Relaxed structures: TiTaPtAl3

In TiTaPtAl3, every Pt atom was replaced by Ru or Pd. Each began in the structure of TiTaPtAl3, and the atoms and the lattice relaxed within its symmetry.

TiTaPtAl3 (Amm2), relaxed in LDA (Quantum ESPRESSO):
{"group": "Amm2", "cell": {"a": 3.824, "b": 3.829, "c": 12.311}, "sites": [["Al", "2b", 0.5, 0, 0.001], ["Al", "2b", 0.5, 0, 0.3351], ["Al", "2b", 0.5, 0, 0.6625], ["Pt", "2a", 0, 0, 0.5026], ["Ta", "2a", 0, 0, 0.8325], ["Ti", "2a", 0, 0, 0.1664]]}

TiTaPtAl3 (Amm2), relaxed in vdW-DF3-opt1 (Quantum ESPRESSO):
{"group": "Amm2", "cell": {"a": 3.867, "b": 3.865, "c": 12.428}, "sites": [["Al", "2b", 0.5, 0, 0.3371], ["Al", "2b", 0.5, 0, 0.6654], ["Al", "2b", 0.5, 0, 0.9991], ["Pt", "2a", 0, 0, 0.4972], ["Ta", "2a", 0, 0, 0.1677], ["Ti", "2a", 0, 0, 0.8335]]}

TiTaPtAl3 (Amm2), relaxed in r2SCAN+D3(BJ)-ATM (our DFT code):
{"group": "Amm2", "cell": {"a": 3.87, "b": 3.865, "c": 12.387}, "sites": [["Al", "2b", 0.5, 0, 0.3368], ["Al", "2b", 0.5, 0, 0.6654], ["Al", "2b", 0.5, 0, 0.9994], ["Pt", "2a", 0, 0, 0.4971], ["Ta", "2a", 0, 0, 0.1672], ["Ti", "2a", 0, 0, 0.8341]]}

TiTaPtAl3 (Amm2), relaxed in HSEsol (our DFT code):
{"group": "Amm2", "cell": {"a": 3.866, "b": 3.839, "c": 12.355}, "sites": [["Al", "2b", 0.5, 0, 0.3366], ["Al", "2b", 0.5, 0, 0.6657], ["Al", "2b", 0.5, 0, 0.9996], ["Pt", "2a", 0, 0, 0.4963], ["Ta", "2a", 0, 0, 0.1681], ["Ti", "2a", 0, 0, 0.8337]]}

TiTaPtAl3 (Amm2), relaxed in WC (SIESTA):
{"group": "Amm2", "cell": {"a": 3.886, "b": 3.866, "c": 12.422}, "sites": [["Al", "2b", 0.5, 0, 0.3367], ["Al", "2b", 0.5, 0, 0.6655], ["Al", "2b", 0.5, 0, 0.9992], ["Pt", "2a", 0, 0, 0.4974], ["Ta", "2a", 0, 0, 0.1672], ["Ti", "2a", 0, 0, 0.834]]}

TiTaRuAl3 (Amm2), relaxed in PBEsol (our DFT code):
{"group": "Amm2", "cell": {"a": 4.026, "b": 3.868, "c": 11.672}, "sites": [["Al", "2b", 0.5, 0, 0.3375], ["Al", "2b", 0.5, 0, 0.6638], ["Al", "2b", 0.5, 0, 0.9992], ["Ru", "2a", 0, 0, 0.4964], ["Ta", "2a", 0, 0, 0.1628], ["Ti", "2a", 0, 0, 0.8403]]}

TiTaRuAl3 (Amm2), relaxed in vdW-DF3-opt1 (Quantum ESPRESSO):
{"group": "Amm2", "cell": {"a": 4.031, "b": 3.877, "c": 11.671}, "sites": [["Al", "2b", 0.5, 0, 0.3376], ["Al", "2b", 0.5, 0, 0.6639], ["Al", "2b", 0.5, 0, 0.9992], ["Ru", "2a", 0, 0, 0.4959], ["Ta", "2a", 0, 0, 0.1631], ["Ti", "2a", 0, 0, 0.8402]]}

TiTaRuAl3 (Amm2), relaxed in r2SCAN+D3(BJ)-ATM (our DFT code):
{"group": "Amm2", "cell": {"a": 4.026, "b": 3.891, "c": 11.628}, "sites": [["Al", "2b", 0.5, 0, 0.3377], ["Al", "2b", 0.5, 0, 0.6635], ["Al", "2b", 0.5, 0, 0.9995], ["Ru", "2a", 0, 0, 0.4956], ["Ta", "2a", 0, 0, 0.1632], ["Ti", "2a", 0, 0, 0.8404]]}

TiTaRuAl3 (Amm2), relaxed in HSEsol (our DFT code):
{"group": "Amm2", "cell": {"a": 4.007, "b": 3.902, "c": 11.487}, "sites": [["Al", "2b", 0.5, 0, 0.3384], ["Al", "2b", 0.5, 0, 0.663], ["Al", "2b", 0.5, 0, 0.9999], ["Ru", "2a", 0, 0, 0.493], ["Ta", "2a", 0, 0, 0.164], ["Ti", "2a", 0, 0, 0.8418]]}

TiTaRuAl3 (Amm2), relaxed in HSE06 (our DFT code):
{"group": "Amm2", "cell": {"a": 4.03, "b": 3.923, "c": 11.572}, "sites": [["Al", "2b", 0.5, 0, 0.3384], ["Al", "2b", 0.5, 0, 0.6629], ["Al", "2b", 0.5, 0, 0.9998], ["Ru", "2a", 0, 0, 0.4935], ["Ta", "2a", 0, 0, 0.1638], ["Ti", "2a", 0, 0, 0.8415]]}

TiTaPdAl3 (Amm2), relaxed in PBEsol (our DFT code):
{"group": "Amm2", "cell": {"a": 3.811, "b": 3.919, "c": 12.403}, "sites": [["Al", "2b", 0.5, 0, 0.0008], ["Al", "2b", 0.5, 0, 0.3362], ["Al", "2b", 0.5, 0, 0.6623], ["Pd", "2a", 0, 0, 0.5018], ["Ta", "2a", 0, 0, 0.8316], ["Ti", "2a", 0, 0, 0.1672]]}

TiTaPdAl3 (Amm2), relaxed in LDA (Quantum ESPRESSO):
{"group": "Amm2", "cell": {"a": 3.767, "b": 3.884, "c": 12.322}, "sites": [["Al", "2b", 0.5, 0, 0.0009], ["Al", "2b", 0.5, 0, 0.3365], ["Al", "2b", 0.5, 0, 0.6619], ["Pd", "2a", 0, 0, 0.502], ["Ta", "2a", 0, 0, 0.8315], ["Ti", "2a", 0, 0, 0.1672]]}

TiTaPdAl3 (Amm2), relaxed in vdW-DF3-opt1 (Quantum ESPRESSO):
{"group": "Amm2", "cell": {"a": 3.818, "b": 3.92, "c": 12.433}, "sites": [["Al", "2b", 0.5, 0, 0.0008], ["Al", "2b", 0.5, 0, 0.3359], ["Al", "2b", 0.5, 0, 0.6625], ["Pd", "2a", 0, 0, 0.5022], ["Ta", "2a", 0, 0, 0.8313], ["Ti", "2a", 0, 0, 0.1673]]}

TiTaPdAl3 (Amm2), relaxed in r2SCAN+D3(BJ)-ATM (our DFT code):
{"group": "Amm2", "cell": {"a": 3.826, "b": 3.918, "c": 12.386}, "sites": [["Al", "2b", 0.5, 0, 0.0004], ["Al", "2b", 0.5, 0, 0.3357], ["Al", "2b", 0.5, 0, 0.663], ["Pd", "2a", 0, 0, 0.5024], ["Ta", "2a", 0, 0, 0.8317], ["Ti", "2a", 0, 0, 0.1668]]}

TiTaPdAl3 (Amm2), relaxed in HSEsol (our DFT code):
{"group": "Amm2", "cell": {"a": 3.807, "b": 3.903, "c": 12.378}, "sites": [["Al", "2b", 0.5, 0, 0.0003], ["Al", "2b", 0.5, 0, 0.3354], ["Al", "2b", 0.5, 0, 0.6631], ["Pd", "2a", 0, 0, 0.503], ["Ta", "2a", 0, 0, 0.8305], ["Ti", "2a", 0, 0, 0.1677]]}

TiTaPdAl3 (Amm2), relaxed in HSE06 (our DFT code):
{"group": "Amm2", "cell": {"a": 3.839, "b": 3.926, "c": 12.448}, "sites": [["Al", "2b", 0.5, 0, 0.0002], ["Al", "2b", 0.5, 0, 0.3349], ["Al", "2b", 0.5, 0, 0.6636], ["Pd", "2a", 0, 0, 0.5031], ["Ta", "2a", 0, 0, 0.8304], ["Ti", "2a", 0, 0, 0.1678]]}

TiTaPdAl3 (Amm2), relaxed in WC (SIESTA):
{"group": "Amm2", "cell": {"a": 3.848, "b": 3.913, "c": 12.41}, "sites": [["Al", "2b", 0.5, 0, 0.0006], ["Al", "2b", 0.5, 0, 0.3354], ["Al", "2b", 0.5, 0, 0.6632], ["Pd", "2a", 0, 0, 0.5021], ["Ta", "2a", 0, 0, 0.8318], ["Ti", "2a", 0, 0, 0.1668]]}
